Relaxed structures: Si5Ge2Sn3

Biaxial strain was applied to Si5Ge2Sn3 in the (001) plane. Positive strain is tensile. Indices refer to the conventional cell of the ordered crystal (Cm). The atoms and the rest of the lattice relaxed, so that the only stress is the imposed one.

Si5Ge2Sn3 (Cm), relaxed in LDA (CP2K):
{"group": "Cm", "cell": {"a": 21.135, "b": 4.038, "c": 5.694, "beta": 105.47}, "sites": [["Ge", "2a", 0.1069, 0.5, 0.1017], ["Ge", "2a", 0.285, 0.5, 0.2767], ["Si", "2a", 0.0097, 0.5, 0.2373], ["Si", "2a", 0.1116, 0, 0.8726], ["Si", "2a", 0.1966, 0.5, 0.465], ["Si", "2a", 0.2, 0, 0.6954], ["Si", "2a", 0.2882, 0, 0.0474], ["Sn", "2a", 0.0115, 0, 0.5047], ["Sn", "2a", 0.3936, 0.5, 0.6175], ["Sn", "2a", 0.3968, 0, 0.9317]]}

Si5Ge2Sn3 (Cm), +1% biaxial strain in the (001) plane, relaxed in PBEsol (VASP):
{"group": "Cm", "cell": {"a": 21.587, "b": 4.119, "c": 5.712, "beta": 105.16}, "sites": [["Ge", "2a", 0.1074, 0.5, 0.1133], ["Ge", "2a", 0.2837, 0.5, 0.2925], ["Si", "2a", 0.0104, 0.5, 0.7853], ["Si", "2a", 0.1128, 0, 0.3509], ["Si", "2a", 0.1964, 0.5, 0.926], ["Si", "2a", 0.1998, 0, 0.7055], ["Si", "2a", 0.2873, 0, 0.5274], ["Sn", "2a", 0.0124, 0, 0.5192], ["Sn", "2a", 0.3933, 0.5, 0.1736], ["Sn", "2a", 0.3965, 0, 0.8563]]}

Si5Ge2Sn3 (Cm), +1% biaxial strain in the (001) plane, relaxed in LDA (CP2K):
{"group": "Cm", "cell": {"a": 21.31, "b": 4.079, "c": 5.653, "beta": 105.2}, "sites": [["Ge", "2a", 0.2149, 0, 0.7069], ["Ge", "2a", 0.3932, 0, 0.8879], ["Si", "2a", 0.2116, 0.5, 0.4711], ["Si", "2a", 0.3002, 0.5, 0.2957], ["Si", "2a", 0.3032, 0, 0.0717], ["Si", "2a", 0.3884, 0.5, 0.6492], ["Si", "2a", 0.4903, 0, 0.2176], ["Sn", "2a", 0.1033, 0.5, 0.1381], ["Sn", "2a", 0.1062, 0, 0.8304], ["Sn", "2a", 0.4887, 0.5, 0.4815]]}

Si5Ge2Sn3 (Cm), +2% biaxial strain in the (001) plane, relaxed in PBEsol (VASP):
{"group": "Cm", "cell": {"a": 21.737, "b": 4.16, "c": 5.669, "beta": 104.59}, "sites": [["Ge", "2a", 0.2162, 0, 0.7078], ["Ge", "2a", 0.3928, 0, 0.8867], ["Si", "2a", 0.2125, 0.5, 0.4727], ["Si", "2a", 0.3003, 0.5, 0.295], ["Si", "2a", 0.3035, 0, 0.074], ["Si", "2a", 0.3872, 0.5, 0.6488], ["Si", "2a", 0.4897, 0, 0.2144], ["Sn", "2a", 0.1036, 0.5, 0.1438], ["Sn", "2a", 0.1064, 0, 0.8264], ["Sn", "2a", 0.4878, 0.5, 0.4804]]}

Si5Ge2Sn3 (Cm), +2% biaxial strain in the (001) plane, relaxed in LDA (CP2K):
{"group": "Cm", "cell": {"a": 21.458, "b": 4.119, "c": 5.613, "beta": 104.64}, "sites": [["Ge", "2a", 0.1067, 0.5, 0.1121], ["Ge", "2a", 0.2851, 0.5, 0.2929], ["Si", "2a", 0.0097, 0.5, 0.7827], ["Si", "2a", 0.1117, 0, 0.3511], ["Si", "2a", 0.1969, 0.5, 0.9283], ["Si", "2a", 0.1997, 0, 0.7039], ["Si", "2a", 0.2885, 0, 0.5288], ["Sn", "2a", 0.0112, 0, 0.5188], ["Sn", "2a", 0.394, 0.5, 0.1695], ["Sn", "2a", 0.3966, 0, 0.8618]]}

Si5Ge2Sn3 (Cm), +3% biaxial strain in the (001) plane, relaxed in PBEsol (VASP):
{"group": "Cm", "cell": {"a": 21.892, "b": 4.201, "c": 5.624, "beta": 104.04}, "sites": [["Ge", "2a", 0.2161, 0, 0.708], ["Ge", "2a", 0.3929, 0, 0.8866], ["Si", "2a", 0.2123, 0.5, 0.4729], ["Si", "2a", 0.3004, 0.5, 0.2955], ["Si", "2a", 0.3033, 0, 0.0741], ["Si", "2a", 0.3872, 0.5, 0.6485], ["Si", "2a", 0.4897, 0, 0.214], ["Sn", "2a", 0.1037, 0.5, 0.144], ["Sn", "2a", 0.1062, 0, 0.8264], ["Sn", "2a", 0.488, 0.5, 0.48]]}

Si5Ge2Sn3 (Cm), +3% biaxial strain in the (001) plane, relaxed in LDA (CP2K):
{"group": "Cm", "cell": {"a": 21.61, "b": 4.159, "c": 5.571, "beta": 104.1}, "sites": [["Ge", "2a", 0.1065, 0.5, 0.1121], ["Ge", "2a", 0.2852, 0.5, 0.2928], ["Si", "2a", 0.0098, 0.5, 0.7829], ["Si", "2a", 0.1117, 0, 0.3514], ["Si", "2a", 0.197, 0.5, 0.9282], ["Si", "2a", 0.1996, 0, 0.7036], ["Si", "2a", 0.2886, 0, 0.5288], ["Sn", "2a", 0.011, 0, 0.5191], ["Sn", "2a", 0.3941, 0.5, 0.1695], ["Sn", "2a", 0.3965, 0, 0.8618]]}

Si5Ge2Sn3 (Cm), +3% biaxial strain in the (001) plane, other dimensions held, relaxed in PBEsol (VASP):
{"group": "Cm", "cell": {"a": 21.915, "b": 4.201, "c": 5.768, "beta": 104.56}, "sites": [["Ge", "2a", 0.2157, 0, 0.7077], ["Ge", "2a", 0.393, 0, 0.8874], ["Si", "2a", 0.2123, 0.5, 0.4724], ["Si", "2a", 0.3004, 0.5, 0.2968], ["Si", "2a", 0.3032, 0, 0.0726], ["Si", "2a", 0.3876, 0.5, 0.6483], ["Si", "2a", 0.4897, 0, 0.2155], ["Sn", "2a", 0.1037, 0.5, 0.1415], ["Sn", "2a", 0.1062, 0, 0.8285], ["Sn", "2a", 0.4881, 0.5, 0.4793]]}

Si5Ge2Sn3 (Cm), +3% biaxial strain in the (001) plane, other dimensions held, relaxed in LDA (CP2K):
{"group": "Cm", "cell": {"a": 21.631, "b": 4.159, "c": 5.706, "beta": 104.58}, "sites": [["Ge", "2a", 0.1065, 0.5, 0.1115], ["Ge", "2a", 0.2854, 0.5, 0.2928], ["Si", "2a", 0.0097, 0.5, 0.7818], ["Si", "2a", 0.1114, 0, 0.3516], ["Si", "2a", 0.1971, 0.5, 0.9293], ["Si", "2a", 0.1996, 0, 0.7025], ["Si", "2a", 0.2886, 0, 0.529], ["Sn", "2a", 0.011, 0, 0.5198], ["Sn", "2a", 0.3942, 0.5, 0.168], ["Sn", "2a", 0.3965, 0, 0.8635]]}
